Relaxed structures: Cu4Al3

The amount of Ge in Cu4Al3 was varied, by putting it in place of one Al atom (next to 9 Al and 3 Cu) in cells of 28 and 14 atoms. In each cell the atoms and the lattice relaxed.

Ge substituting for Al (next to 9 Al and 3 Cu) in Cu4Al3 (R-3m), 8.33% Ge, relaxed in PBEsol:
{"group": "R3m", "cell": {"a": 5.35, "c": 44.919}, "sites": [["Al", "3a", 0, 0, 0.7213], ["Al", "3a", 0, 0, 0.9991], ["Al", "9b", 0.0003, 0.5002, 0.2789], ["Al", "9b", 0.1667, 0.3333, 0.3343], ["Al", "9b", 0.1668, 0.3336, 0.0546], ["Cu", "3a", 0, 0, 0.1447], ["Cu", "3a", 0, 0, 0.4338], ["Cu", "3a", 0, 0, 0.5665], ["Cu", "3a", 0, 0, 0.8549], ["Cu", "9b", 0, 0.5, 0.1446], ["Cu", "9b", 0.0036, 0.5018, 0.5658], ["Cu", "9b", 0.1667, 0.3335, 0.767], ["Cu", "9b", 0.167, 0.334, 0.1885], ["Ge", "3a", 0, 0, 0.2788]]}

Ge substituting for Al (next to 9 Al and 3 Cu) in Cu4Al3 (R-3m), 16.7% Ge, relaxed in PBEsol:
14
Lattice="1.3459 2.3311 0 -1.3459 2.3311 0 0 1.5541 29.8509" pbc="T T T"
Ge 0 3.108 2.46
Cu 0 1.554 4.574
Cu 0 4.662 6.539
Cu 0 3.108 8.491
Cu 0 1.554 10.466
Al 0 4.662 12.501
Al 0 3.108 14.935
Al 0 1.554 17.37
Cu 0 4.662 19.406
Cu 0 3.108 21.38
Cu 0 1.554 23.334
Cu 0 4.662 25.312
Al 0 3.108 27.348
Al 0 1.554 29.765
